Relaxed structures from a DFT study of Mg on Si's site in Si2CN4 (Aea2)

They can include metastable forms and reference structures, such as a clean host or a free molecule. Learned potentials proposed many of the starting structures, and made any amorphous part.

A periodic cell (C24MgN96Si47), relaxed in r2SCAN:
168
Lattice="0 -13.9259 0 0 0 -14.5487 10.9346 -6.963 -7.2743" pbc="T T T"
N 10.089 -16.688 -20.957
Si 7.689 -17.898 -19.38
Si 8.727 -9.604 -19.414
Si 10.334 -16.485 -19.315
C 8.228 -6.793 -19.193
N 8.196 -5.589 -19.216
N 8.277 -7.999 -19.123
C 10.851 -13.711 -19.035
N 10.732 -14.898 -18.833
N 7.552 -10.655 -18.673
N 6.147 -17.681 -18.629
N 10.242 -9.911 -18.646
N 8.833 -16.916 -18.547
Si 7.697 -11.062 -16.998
Si 4.887 -9.872 -16.969
Si 6.026 -4.223 -16.976
Si 8.69 -16.67 -16.863
Si 10.388 -9.667 -16.941
N 8.123 -12.688 -16.804
C 5.466 -7.054 -16.791
N 5.77 -5.886 -16.807
C 10.903 -20.791 -16.698
C 8.198 -13.882 -16.659
N 5.166 -8.221 -16.733
N 10.756 -8.06 -16.574
N 8.272 -15.073 -16.458
N 7.504 -17.73 -16.18
N 10.23 -17.04 -16.169
N 6.166 -10.778 -16.24
N 3.375 -10.305 -16.211
N 8.877 -10.083 -16.209
N 4.748 -3.357 -16.21
Si 4.926 -16.812 -14.566
Si 6.004 -11.147 -14.561
Si 7.661 -18.109 -14.508
Si 10.413 -16.782 -14.482
Si 3.265 -9.872 -14.522
Si 8.731 -9.818 -14.511
Si 2.17 -4.227 -14.488
N 5.278 -15.165 -14.408
C 5.439 -13.969 -14.382
N 2.902 -8.198 -14.379
N 5.595 -12.774 -14.311
Mg 0.358 -11.12 -14.246
N 8.372 -8.202 -14.158
C 2.64 -7.03 -14.248
C 8.194 -7.01 -14.236
N 8.015 -5.817 -14.247
N 10.828 -15.18 -14.125
N 2.366 -5.856 -14.067
N 6.15 -17.729 -13.767
N 8.887 -17.151 -13.753
N 7.526 -10.836 -13.809
N 10.25 -10.227 -13.798
N 4.841 -10.12 -13.815
N 0.698 -3.581 -13.804
N 3.421 -3.243 -13.802
N 2.184 -10.851 -13.721
Si 3.264 -2.75 -12.152
Si 8.745 -16.833 -12.07
Si 7.65 -11.207 -12.133
Si 2.204 -11.041 -12.07
Si 10.445 -9.971 -12.113
Si 4.963 -9.782 -12.128
Si 5.959 -4.144 -12.092
Si 0.486 -3.953 -12.128
N 2.935 -15.024 -12.022
N 7.96 -12.85 -11.88
N 5.384 -8.162 -11.854
C 5.455 -6.959 -11.867
N 0.023 -5.555 -11.897
C 8.237 -14.022 -11.83
C 2.69 -13.853 -11.845
N 10.925 -8.381 -11.772
N 5.526 -5.754 -11.818
N 8.523 -15.191 -11.718
N 2.429 -12.691 -11.63
N 10.236 -17.341 -11.355
N 6.159 -10.781 -11.366
N 0.645 -10.59 -11.385
N 8.905 -10.274 -11.404
N 2.014 -3.658 -11.383
N 4.761 -3.132 -11.363
N 7.479 -17.745 -11.332
N 3.456 -10.099 -11.336
Si 8.773 -9.842 -9.759
Si 7.617 -18.121 -9.655
Si 10.416 -17.063 -9.678
Si 4.905 -16.71 -9.68
Si 6.002 -11.081 -9.673
Si 0.502 -11.003 -9.714
Si 3.285 -9.725 -9.676
Si 2.171 -4.088 -9.729
N 8.547 -8.172 -9.572
N 0.112 -12.635 -9.484
C 8.196 -7.016 -9.529
C 2.724 -6.912 -9.494
N 2.5 -5.729 -9.532
N 5.217 -15.071 -9.428
C 5.455 -13.89 -9.416
N 2.948 -8.093 -9.401
N 7.862 -5.86 -9.438
N 5.691 -12.709 -9.341
N 2.029 -10.676 -8.953
N 10.261 -10.331 -8.997
N 0.661 -3.732 -8.972
N 6.128 -17.666 -8.913
N 8.906 -17.232 -8.893
N 7.514 -10.674 -8.949
N 4.79 -10.107 -8.919
N 3.396 -3.169 -8.933
N 10.899 -19.51 -8.352
N 10.902 -7.933 -7.665
N 8.125 -14.94 -7.437
Si 10.455 -9.663 -7.419
Si 8.671 -16.557 -7.283
Si 2.207 -11.135 -7.307
Si 7.739 -10.966 -7.272
Si 0.516 -4.199 -7.323
Si 3.21 -2.845 -7.252
C 8.173 -13.754 -7.212
Si 4.934 -9.748 -7.242
N 0.136 -5.836 -7.154
Si 5.98 -4.08 -7.228
C 2.683 -13.97 -7.078
N 2.606 -12.77 -7.142
N 2.756 -15.17 -6.959
N 8.222 -12.564 -6.969
N 5.221 -8.1 -6.957
C 0.012 -7.028 -7.032
C 5.46 -6.915 -6.985
N 5.704 -5.732 -6.953
N 8.938 -9.884 -6.577
N 7.459 -17.516 -6.49
N 0.694 -10.842 -6.511
N 6.207 -10.672 -6.519
N 3.429 -10.205 -6.509
N 2.025 -3.88 -6.537
N 4.725 -3.159 -6.491
Si 0.544 -11.3 -4.858
Si 6.057 -11.123 -4.865
Si 2.2 -4.321 -4.882
Si 4.873 -16.759 -4.806
Si 3.244 -9.928 -4.823
N 0.2 -12.947 -4.675
N 5.812 -12.794 -4.681
N 2.653 -5.936 -4.704
C 5.463 -13.948 -4.613
C 2.725 -7.137 -4.627
C 0.087 -0.22 -4.62
N 5.113 -15.104 -4.498
N 2.799 -8.333 -4.493
N 2.057 -10.956 -4.078
N 4.767 -10.267 -4.09
N 0.669 -4.073 -4.106
N 3.38 -3.338 -4.086
Si 2.301 -11.424 -2.431
Si 0.51 -4.453 -2.422
Si 3.219 -3.073 -2.401
C 2.826 -14.199 -2.188
N 2.864 -12.991 -2.236
C 0.161 -7.346 -2.155
N 0.169 -6.132 -2.181
N 2.779 -15.393 -2.072
N 0.172 -8.567 -2.082
N 0.607 -11.434 -1.811
N 2.024 -4.072 -1.658
C 0.076 -13.786 -0.858

A periodic cell (C24MgN96Si47, charge +2), relaxed in r2SCAN:
168
Lattice="0 -13.9259 0 0 0 -14.5487 10.9346 -6.963 -7.2743" pbc="T T T"
C 10.633 -7.192 -21.551
N 10.334 -17.011 -21.333
Si 10.532 -16.786 -19.515
N 8.006 -5.818 -19.463
Si 7.711 -18.054 -19.441
N 10.791 -15.142 -19.389
Si 8.785 -9.806 -19.325
C 8.24 -6.984 -19.163
N 8.462 -8.144 -18.978
N 9.015 -17.189 -18.762
N 7.514 -10.72 -18.591
N 10.288 -10.212 -18.618
Si 8.818 -16.782 -17.059
Si 6.034 -4.171 -17.018
N 8.472 -15.14 -16.889
Si 7.672 -11.123 -16.918
Si 10.449 -9.828 -16.943
C 8.229 -13.958 -16.816
Si 4.855 -9.813 -16.81
N 5.688 -5.819 -16.832
N 7.983 -12.78 -16.708
N 10.817 -8.192 -16.699
C 5.383 -6.983 -16.71
N 5.075 -8.144 -16.557
N 7.572 -17.738 -16.309
N 10.324 -17.185 -16.306
N 4.83 -3.183 -16.266
N 8.931 -10.191 -16.19
N 6.169 -10.72 -16.148
N 3.358 -10.298 -15.99
N 0.428 -10.559 -14.726
Si 7.695 -18.096 -14.62
Si 10.453 -16.792 -14.615
Si 4.952 -16.737 -14.588
Si 2.256 -4.229 -14.556
Si 6.058 -11.105 -14.471
Si 8.785 -9.804 -14.518
N 10.822 -15.161 -14.397
N 2.685 -5.866 -14.394
N 5.262 -15.102 -14.322
C 5.467 -13.915 -14.296
Si 3.255 -9.888 -14.268
N 8.408 -8.177 -14.267
C 2.714 -7.067 -14.281
C 8.221 -6.988 -14.336
N 8.028 -5.797 -14.343
N 5.664 -12.727 -14.214
N 2.733 -8.271 -14.131
N 0.232 -1.341 -14.137
N 6.186 -17.699 -13.864
N 8.923 -17.135 -13.877
N 10.308 -10.159 -13.787
N 0.716 -3.978 -13.794
N 3.451 -3.223 -13.82
N 7.586 -10.776 -13.742
N 4.896 -10.086 -13.714
N 2.644 -12.688 -12.342
Si 2.398 -11.009 -12.332
Si 8.708 -16.753 -12.219
C 2.772 -13.877 -12.16
Si 5.968 -4.122 -12.193
Si 3.267 -2.772 -12.165
Si 7.745 -11.125 -12.067
Si 10.468 -9.779 -12.124
Si 0.589 -4.208 -12.095
N 8.277 -15.149 -11.952
Si 5.059 -9.753 -12.037
N 2.899 -15.06 -11.94
C 8.196 -13.946 -11.897
N 10.826 -8.146 -11.873
C 0.072 -7.004 -11.94
C 5.475 -6.928 -11.854
C 10.91 -6.946 -11.87
N 5.542 -5.724 -11.895
N 8.112 -12.751 -11.77
N 5.407 -8.127 -11.737
N 0.276 -5.838 -11.723
N 7.514 -17.762 -11.461
N 0.849 -10.722 -11.525
N 10.219 -17.051 -11.405
N 2.091 -3.77 -11.374
N 4.8 -3.102 -11.419
N 6.255 -10.732 -11.29
N 3.55 -10.18 -11.315
N 8.971 -10.154 -11.339
Si 7.617 -18.043 -9.793
Si 10.264 -16.589 -9.776
Si 0.639 -11.147 -9.823
Si 4.927 -16.672 -9.746
N 0.278 -12.788 -9.697
Si 3.304 -9.788 -9.673
Si 8.807 -9.776 -9.68
Si 2.252 -4.151 -9.704
C 0.083 -13.975 -9.582
Si 6.053 -11.063 -9.619
N 8.45 -8.087 -9.562
C 10.904 -13.839 -9.454
C 2.785 -6.963 -9.466
C 8.243 -6.914 -9.535
N 5.339 -15.071 -9.418
N 10.644 -15.022 -9.399
C 5.521 -13.878 -9.405
N 2.875 -8.166 -9.447
N 2.705 -5.758 -9.42
N 5.72 -12.691 -9.319
N 8.039 -5.718 -9.308
N 6.125 -17.698 -9.013
N 8.775 -17.001 -9.049
N 3.438 -3.133 -8.968
N 2.089 -10.777 -8.945
N 7.553 -10.634 -8.866
N 4.807 -10.11 -8.868
N 10.299 -10.105 -8.905
N 0.736 -3.834 -8.936
Si 8.678 -16.59 -7.405
Si 2.204 -11.145 -7.255
Si 0.574 -4.19 -7.261
Si 6 -4.126 -7.349
Si 3.283 -2.833 -7.285
Si 7.689 -10.984 -7.194
Si 4.881 -9.775 -7.19
Si 10.525 -9.818 -7.205
N 10.154 -20.023 -7.106
C 0.042 -7.003 -7.078
C 5.5 -6.958 -7.051
N 6.033 -5.846 -7.118
Mg 8.235 -5.822 -7.12
N 8.289 -15.038 -6.977
C 2.759 -13.961 -7.004
C 8.165 -13.828 -6.99
N 2.543 -12.776 -7.001
N 0.194 -5.81 -6.973
N 2.977 -15.144 -6.939
N 8.031 -12.639 -6.938
N 5.091 -8.072 -6.934
N 7.603 -17.73 -6.627
N 0.701 -10.773 -6.495
N 8.943 -10.054 -6.472
N 2.098 -3.823 -6.527
N 4.808 -3.242 -6.539
N 6.177 -10.608 -6.428
N 3.4 -10.198 -6.42
Si 4.974 -16.728 -4.87
Si 0.504 -11.112 -4.814
Si 5.979 -11.055 -4.762
Si 2.26 -4.16 -4.845
N 5.372 -15.102 -4.682
C 5.489 -13.9 -4.663
Si 3.206 -9.822 -4.728
N 5.616 -12.702 -4.61
C 2.717 -6.992 -4.57
N 2.641 -5.788 -4.579
N 0.041 -12.704 -4.524
N 2.797 -8.196 -4.507
N 6.218 -17.695 -4.15
N 0.758 -3.761 -4.089
N 3.476 -3.174 -4.114
N 4.721 -10.157 -3.959
N 1.967 -10.769 -3.927
Si 0.589 -4.075 -2.413
Si 3.308 -2.8 -2.438
N 2.942 -15.078 -2.212
Si 2.105 -11.16 -2.236
N 0.217 -5.71 -2.161
C 2.547 -13.948 -2.094
N 2.138 -12.812 -1.942
N 2.101 -3.769 -1.668
N 0.522 -10.531 -1.482

A periodic cell (C24MgN96Si47, charge +4), relaxed in r2SCAN:
168
Lattice="0 -13.9259 0 0 0 -14.5487 10.9346 -6.963 -7.2743" pbc="T T T"
C 10.617 -7.114 -21.548
N 10.384 -16.989 -21.243
Si 7.689 -18.075 -19.396
Si 10.501 -16.799 -19.421
Si 8.762 -9.823 -19.367
N 8.002 -5.834 -19.42
N 10.905 -15.207 -19.167
C 8.217 -7.009 -19.15
N 8.412 -8.177 -18.976
N 8.973 -17.188 -18.702
N 7.508 -10.777 -18.659
N 6.175 -17.759 -18.65
N 10.262 -10.235 -18.646
Si 8.755 -16.809 -16.997
Si 7.684 -11.181 -16.987
Si 4.944 -9.871 -16.987
Si 10.426 -9.871 -16.969
Si 6.004 -4.181 -16.967
N 8.332 -15.201 -16.795
C 8.161 -14.007 -16.79
N 7.973 -12.818 -16.738
N 10.796 -8.236 -16.73
N 5.589 -5.903 -16.701
C 5.293 -7.018 -16.418
N 7.539 -17.817 -16.253
N 10.254 -17.158 -16.221
N 6.174 -10.761 -16.225
N 8.904 -10.227 -16.237
N 3.439 -10.124 -16.167
N 4.796 -3.205 -16.24
N 4.964 -8.21 -16.138
Si 3.873 -9.091 -14.877
Si 4.964 -16.729 -14.565
N 0.524 -10.462 -14.623
Si 8.744 -9.832 -14.566
Si 2.202 -4.061 -14.582
Si 7.69 -18.119 -14.544
Si 10.415 -16.761 -14.535
Si 6.01 -11.117 -14.53
N 8.317 -8.208 -14.359
N 2.602 -5.713 -14.394
N 5.332 -15.097 -14.336
N 10.786 -15.141 -14.31
C 5.431 -13.897 -14.317
C 8.185 -7.011 -14.324
C 2.669 -6.89 -14.274
N 5.505 -12.691 -14.24
N 8.024 -5.816 -14.238
N 0.181 -1.284 -14.195
N 2.76 -8.114 -14.125
N 6.165 -17.715 -13.822
N 8.895 -17.125 -13.807
N 7.532 -10.804 -13.801
N 10.265 -10.157 -13.826
N 4.845 -10.002 -13.815
N 0.679 -3.885 -13.815
N 3.442 -3.156 -13.815
N 2.655 -12.716 -12.439
C 2.77 -13.921 -12.221
Si 10.413 -9.759 -12.164
Si 8.722 -16.726 -12.146
Si 7.665 -11.109 -12.113
Si 4.938 -9.722 -12.115
Si 0.568 -4.2 -12.131
Si 5.986 -4.117 -12.142
Si 3.276 -2.82 -12.147
N 2.9 -15.076 -11.98
C 10.902 -20.857 -11.861
N 8.326 -15.117 -11.872
C 8.155 -13.922 -11.862
N 10.739 -8.119 -11.937
C 0.118 -7.04 -11.892
N 7.974 -12.733 -11.78
Si 2.276 -11.264 -11.838
N 5.12 -8.092 -11.76
C 5.367 -6.911 -11.831
N 0.283 -5.853 -11.839
N 5.593 -5.73 -11.839
N 7.514 -17.719 -11.405
N 0.717 -10.87 -11.385
N 6.147 -10.681 -11.371
N 8.904 -10.141 -11.396
N 2.071 -3.774 -11.382
N 4.792 -3.112 -11.391
N 10.236 -17.054 -11.338
N 3.426 -10.177 -11.344
Si 7.635 -18.012 -9.74
Si 4.929 -16.654 -9.717
Si 10.297 -16.56 -9.712
Si 5.983 -11.022 -9.685
Si 8.755 -9.747 -9.739
Si 2.246 -4.131 -9.7
Si 0.519 -11.186 -9.646
Si 3.222 -9.738 -9.646
N 8.398 -8.06 -9.623
C 5.472 -13.84 -9.456
C 2.733 -6.94 -9.473
C 8.22 -6.885 -9.54
C 0.021 -0.083 -9.469
N 5.334 -15.039 -9.448
N 10.684 -14.983 -9.382
C 10.927 -13.796 -9.444
N 0.184 -12.81 -9.439
N 5.608 -12.642 -9.402
N 2.739 -8.149 -9.448
N 2.73 -5.737 -9.442
N 8.046 -5.694 -9.265
N 6.138 -17.657 -8.971
N 8.811 -16.989 -8.983
N 0.72 -3.856 -8.953
N 3.426 -3.107 -8.957
N 2.047 -10.796 -8.93
N 7.495 -10.614 -8.946
N 4.747 -10.063 -8.919
N 10.238 -10.076 -8.943
Si 8.712 -16.585 -7.337
Si 7.667 -10.99 -7.281
Si 0.561 -4.178 -7.267
Si 6.008 -4.108 -7.314
Si 3.279 -2.808 -7.269
Si 2.188 -11.133 -7.219
Si 10.463 -9.755 -7.247
Si 4.865 -9.749 -7.232
C 5.516 -6.941 -7.055
N 6.042 -5.826 -7.088
Mg 8.244 -5.805 -7.099
N 10.179 -19.922 -7.033
C 2.782 -13.929 -6.975
C 8.207 -13.823 -6.998
N 2.573 -12.743 -6.954
N 8.031 -12.639 -7.045
N 5.116 -8.061 -6.968
C 0.028 -6.986 -7.024
N 0.207 -5.796 -6.952
N 3.005 -15.112 -6.928
N 8.381 -15.024 -6.887
N 7.609 -17.712 -6.572
N 0.686 -10.758 -6.46
N 6.151 -10.641 -6.517
N 8.892 -10.038 -6.52
N 2.076 -3.785 -6.529
N 4.8 -3.234 -6.515
N 3.38 -10.139 -6.446
Si 5.99 -11.097 -4.866
Si 4.969 -16.731 -4.849
Si 0.52 -11.103 -4.771
Si 3.201 -9.752 -4.76
Si 2.229 -4.102 -4.846
C 5.485 -13.916 -4.668
N 5.449 -15.124 -4.644
N 5.529 -12.707 -4.644
C 2.731 -6.924 -4.552
N 2.852 -8.126 -4.482
N 2.632 -5.723 -4.547
N 0.116 -12.702 -4.443
N 4.796 -10.071 -4.098
N 0.715 -3.718 -4.116
N 3.451 -3.112 -4.106
N 1.994 -10.712 -3.916
Si 0.547 -4.022 -2.442
Si 3.297 -2.718 -2.439
N 3.029 -14.984 -2.186
Si 2.148 -11.068 -2.215
N 0.24 -5.665 -2.154
C 2.655 -13.847 -2.054
N 2.287 -12.7 -1.875
N 2.052 -3.647 -1.687
N 0.601 -10.449 -1.385

A periodic cell (C24MgN96Si47, charge +3, atomic moments summing to 0.5 μB), relaxed in r2SCAN:
168
Lattice="0 -13.9259 0 0 0 -14.5487 10.9346 -6.963 -7.2743" pbc="T T T"
C 10.609 -7.142 -21.564
N 10.354 -17.02 -21.275
Si 7.68 -18.101 -19.405
Si 10.501 -16.835 -19.44
Si 8.774 -9.846 -19.361
N 7.98 -5.864 -19.426
N 10.803 -15.205 -19.261
C 8.202 -7.036 -19.152
N 8.397 -8.203 -18.974
N 8.96 -17.219 -18.715
N 7.524 -10.812 -18.65
N 10.274 -10.24 -18.64
Si 8.774 -16.85 -17.008
Si 7.692 -11.208 -16.975
Si 4.938 -9.896 -16.971
Si 10.436 -9.877 -16.962
Si 6 -4.201 -16.973
N 8.356 -15.233 -16.803
C 8.17 -14.041 -16.789
N 7.965 -12.853 -16.729
N 10.783 -8.249 -16.688
N 5.578 -5.923 -16.701
C 5.283 -7.042 -16.422
N 7.543 -17.851 -16.268
N 10.271 -17.205 -16.241
N 6.178 -10.784 -16.216
N 8.913 -10.26 -16.229
N 3.428 -10.159 -16.152
N 4.8 -3.218 -16.236
N 4.954 -8.232 -16.142
Si 3.858 -9.138 -14.846
N 0.476 -10.515 -14.658
Si 7.683 -18.149 -14.557
Si 10.424 -16.81 -14.56
Si 4.962 -16.735 -14.557
Si 8.754 -9.861 -14.563
Si 2.211 -4.067 -14.565
Si 6.018 -11.13 -14.516
N 2.639 -5.713 -14.379
N 10.774 -15.179 -14.334
N 5.357 -15.106 -14.345
C 5.425 -13.904 -14.31
N 8.326 -8.24 -14.34
C 8.179 -7.044 -14.323
C 2.692 -6.893 -14.272
N 8.002 -5.851 -14.255
N 5.482 -12.697 -14.223
N 0.188 -1.306 -14.23
N 2.763 -8.117 -14.132
N 6.164 -17.732 -13.83
N 8.897 -17.165 -13.826
N 7.548 -10.837 -13.797
N 10.272 -10.192 -13.82
N 4.884 -9.999 -13.803
N 0.684 -3.907 -13.808
N 3.442 -3.146 -13.806
Si 8.716 -16.761 -12.168
Si 2.293 -11.143 -12.161
Si 10.42 -9.79 -12.16
Si 7.679 -11.141 -12.108
Si 4.947 -9.744 -12.084
Si 0.568 -4.228 -12.123
Si 5.981 -4.139 -12.15
Si 3.259 -2.825 -12.121
N 8.313 -15.153 -11.899
C 2.745 -13.962 -11.892
C 8.166 -13.955 -11.878
N 2.665 -12.76 -11.895
N 10.755 -8.151 -11.93
C 0.042 -7.047 -11.933
C 10.906 -6.96 -11.864
N 2.83 -15.16 -11.803
N 8.016 -12.763 -11.785
N 5.281 -8.127 -11.757
C 5.428 -6.935 -11.833
N 0.211 -5.861 -11.833
N 5.57 -5.739 -11.844
N 7.518 -17.758 -11.415
N 10.228 -17.079 -11.356
N 0.746 -10.825 -11.412
N 6.169 -10.729 -11.364
N 8.915 -10.17 -11.391
N 2.085 -3.862 -11.387
N 4.799 -3.133 -11.399
N 3.455 -10.155 -11.339
Si 7.623 -18.047 -9.75
Si 4.918 -16.686 -9.726
Si 10.275 -16.583 -9.731
Si 0.573 -11.202 -9.719
Si 5.993 -11.067 -9.678
Si 3.241 -9.802 -9.672
Si 8.765 -9.782 -9.733
Si 2.244 -4.194 -9.701
N 8.424 -8.092 -9.611
N 0.198 -12.827 -9.489
C 8.225 -6.92 -9.541
C 0.03 -0.096 -9.479
N 5.323 -15.082 -9.415
N 10.614 -14.994 -9.399
C 5.492 -13.887 -9.433
C 10.918 -13.823 -9.448
N 5.68 -12.697 -9.379
N 2.799 -8.196 -9.409
C 2.75 -6.991 -9.43
N 2.712 -5.785 -9.379
N 8.03 -5.73 -9.277
N 6.124 -17.699 -8.984
N 8.795 -17.022 -8.999
N 0.718 -3.884 -8.954
N 3.425 -3.162 -8.964
N 2.056 -10.813 -8.92
N 7.505 -10.642 -8.939
N 4.763 -10.118 -8.904
N 10.244 -10.123 -8.937
Si 8.69 -16.613 -7.356
Si 7.677 -11.011 -7.273
Si 0.562 -4.214 -7.272
Si 5.991 -4.14 -7.329
Si 3.271 -2.838 -7.285
Si 2.188 -11.158 -7.232
Si 4.867 -9.792 -7.228
Si 10.473 -9.784 -7.245
C 5.507 -6.977 -7.059
N 6.029 -5.86 -7.1
Mg 8.226 -5.837 -7.105
N 10.153 -19.958 -7.037
N 2.996 -15.141 -6.951
C 2.773 -13.957 -6.978
C 8.182 -13.849 -7.01
N 8.048 -12.659 -7.029
N 5.114 -8.098 -6.961
C 0.024 -7.024 -7.041
N 0.208 -5.835 -6.959
N 8.311 -15.057 -6.925
N 2.565 -12.772 -6.931
N 7.591 -17.746 -6.585
N 0.69 -10.787 -6.46
N 6.164 -10.665 -6.505
N 8.904 -10.061 -6.514
N 2.073 -3.813 -6.528
N 4.79 -3.268 -6.519
N 3.383 -10.177 -6.436
Si 4.96 -16.762 -4.854
Si 6 -11.12 -4.855
Si 0.519 -11.128 -4.777
Si 3.208 -9.788 -4.757
Si 2.231 -4.135 -4.849
N 5.444 -15.153 -4.655
C 5.492 -13.945 -4.668
N 5.547 -12.737 -4.635
C 2.744 -6.96 -4.55
N 2.646 -5.758 -4.568
N 0.107 -12.728 -4.455
N 2.866 -8.161 -4.466
N 6.163 -17.794 -4.108
N 4.798 -10.103 -4.083
N 0.721 -3.751 -4.107
N 3.445 -3.141 -4.103
N 1.991 -10.737 -3.918
Si 0.562 -4.056 -2.429
Si 3.298 -2.741 -2.436
N 3.035 -15.003 -2.197
Si 2.129 -11.091 -2.215
C 2.648 -13.87 -2.059
N 0.29 -5.705 -2.148
N 2.266 -12.729 -1.881
N 2.058 -3.662 -1.675
N 0.571 -10.473 -1.421

A periodic cell (C12MgN48Si23, charge +4), relaxed in HSE06:
84
Lattice="10.9346 0 0 5.4673 -6.963 -7.2743 5.4673 6.963 -7.2743" pbc="T T T"
C 16.512 0.015 -14.336
C 21.61 -0.176 -14.207
N 13.689 1.141 -12.42
C 13.727 -0.065 -12.192
N 18.97 1.195 -12.047
N 13.795 -1.216 -11.938
C 19.204 0.023 -11.817
Si 13.277 2.594 -11.829
N 19.436 -1.14 -11.68
N 11.702 2.982 -11.373
Si 13.205 -4.169 -9.727
Si 10.466 -2.934 -9.746
Si 15.828 -2.631 -9.708
Si 16.997 2.953 -9.722
Si 14.242 4.14 -9.679
Si 8.834 4.241 -9.748
N 16.665 1.3 -9.576
Si 11.501 2.753 -9.643
Si 7.671 -4.116 -9.515
C 16.424 0.137 -9.504
N 16.177 -1.039 -9.394
N 11.139 1.035 -9.36
C 10.841 -0.082 -9.133
N 11.696 -3.815 -8.966
N 14.346 -3.095 -8.994
N 7.58 3.309 -8.992
N 8.973 -3.19 -8.921
N 10.511 -1.277 -8.893
N 13.032 3.129 -8.942
N 10.31 3.754 -8.949
N 15.742 3.842 -8.93
N 17.071 -3.487 -8.666
Si 9.406 -2.147 -7.643
N 6.064 -3.505 -7.371
Si 11.557 -4.123 -7.282
Si 14.265 -2.691 -7.345
Si 7.711 2.866 -7.331
Si 10.445 4.149 -7.267
N 8.106 1.211 -7.179
Si 13.204 2.867 -7.221
Si 15.973 4.156 -7.22
N 10.698 5.847 -7.081
N 11.522 -5.815 -6.995
Mg 13.782 -5.831 -7.025
C 8.201 0.045 -7.042
N 15.712 -6.031 -6.931
N 8.316 -1.17 -6.882
N 13.916 -1.137 -6.893
C 13.747 0.059 -6.944
N 13.556 1.234 -6.941
N 5.694 5.651 -6.894
N 15.944 -3.085 -6.713
N 13.161 -3.808 -6.577
N 10.381 -3.083 -6.565
N 6.189 3.034 -6.557
N 11.695 3.265 -6.473
N 8.946 3.764 -6.527
N 14.396 3.867 -6.475
Si 5.13 -2.878 -4.888
Si 10.455 -2.737 -4.871
Si 6.053 2.713 -4.884
Si 8.761 4.092 -4.862
Si 13.226 -4.075 -4.835
Si 11.523 2.866 -4.79
Si 14.24 4.163 -4.772
N 5.633 -1.306 -4.644
N 10.595 -1.095 -4.603
C 5.639 -0.099 -4.618
C 10.882 0.074 -4.599
N 11.135 1.242 -4.561
N 5.668 1.096 -4.535
N 3.586 -3.176 -4.16
N 11.724 -3.637 -4.132
N 8.962 -3.261 -4.095
N 7.576 3.082 -4.125
N 4.869 3.764 -4.12
N 10.284 3.84 -4.068
N 12.988 3.25 -3.94
N 8.295 -1.184 -2.314
N 3.093 -1.063 -2.303
C 8.224 -0.004 -2.217
C 2.709 0.064 -2.15
N 2.336 1.2 -1.965
N 8.14 1.191 -1.952

A periodic cell (C12MgN48Si23, charge +3, net moment 1 μB), relaxed in HSE06:
84
Lattice="10.9346 0 0 5.4673 -6.963 -7.2743 5.4673 6.963 -7.2743" pbc="T T T"
C 16.511 0.019 -14.34
C 21.606 -0.194 -14.219
N 18.978 1.197 -12.059
N 13.682 1.108 -11.978
C 13.691 -0.088 -11.901
C 19.208 0.025 -11.827
N 13.71 -1.282 -11.746
N 19.434 -1.139 -11.688
Si 8.85 4.233 -9.756
Si 13.198 -4.202 -9.738
Si 10.468 -2.923 -9.744
Si 15.806 -2.625 -9.728
Si 11.538 2.762 -9.695
Si 17.012 2.939 -9.728
Si 14.26 4.086 -9.707
N 16.742 1.274 -9.569
Si 7.667 -4.114 -9.521
C 16.432 0.128 -9.496
N 16.131 -1.035 -9.375
N 11.154 1.03 -9.39
C 10.851 -0.083 -9.154
N 11.691 -3.823 -8.971
N 14.337 -3.124 -9.008
N 7.589 3.32 -8.989
N 10.32 3.738 -8.955
N 8.969 -3.188 -8.92
N 10.507 -1.277 -8.901
N 13.034 3.138 -8.929
N 15.755 3.8 -8.923
N 17.048 -3.491 -8.705
Si 9.402 -2.152 -7.635
N 6.024 -3.528 -7.412
Si 14.252 -2.694 -7.368
Si 11.554 -4.116 -7.283
Si 7.722 2.885 -7.325
Si 10.446 4.146 -7.274
N 8.154 1.239 -7.169
Si 13.198 2.872 -7.226
Si 15.971 4.138 -7.226
N 10.72 5.845 -7.107
N 11.502 -5.804 -6.981
Mg 13.776 -5.826 -7.034
C 8.23 0.069 -7.046
C 13.717 0.059 -6.965
N 15.701 -6.051 -6.94
N 8.322 -1.147 -6.896
N 13.866 -1.141 -6.948
N 13.544 1.236 -6.926
N 5.693 5.636 -6.912
N 15.921 -3.089 -6.744
N 13.16 -3.811 -6.582
N 10.401 -3.063 -6.565
N 6.193 3.03 -6.555
N 11.693 3.268 -6.47
N 8.938 3.806 -6.526
N 14.4 3.856 -6.471
Si 7.805 -4.234 -4.894
Si 5.14 -2.891 -4.908
Si 10.446 -2.735 -4.856
Si 6.056 2.707 -4.882
Si 13.228 -4.068 -4.839
Si 11.519 2.881 -4.788
Si 8.74 4.118 -4.848
Si 14.249 4.162 -4.774
N 5.565 -1.279 -4.737
C 5.583 -0.08 -4.652
N 10.694 -1.089 -4.633
C 10.922 0.087 -4.601
N 5.609 1.114 -4.518
N 11.126 1.266 -4.535
N 3.586 -3.17 -4.172
N 6.254 -3.927 -4.116
N 11.73 -3.645 -4.135
N 8.987 -3.239 -4.092
N 7.59 3.024 -4.139
N 4.881 3.779 -4.12
N 10.284 3.858 -4.083
N 12.994 3.256 -3.946
N 8.346 -1.208 -2.294
N 3.118 -1.062 -2.305
C 8.234 -0.034 -2.201
C 2.727 0.064 -2.155
N 2.347 1.199 -1.975
N 8.112 1.164 -1.933
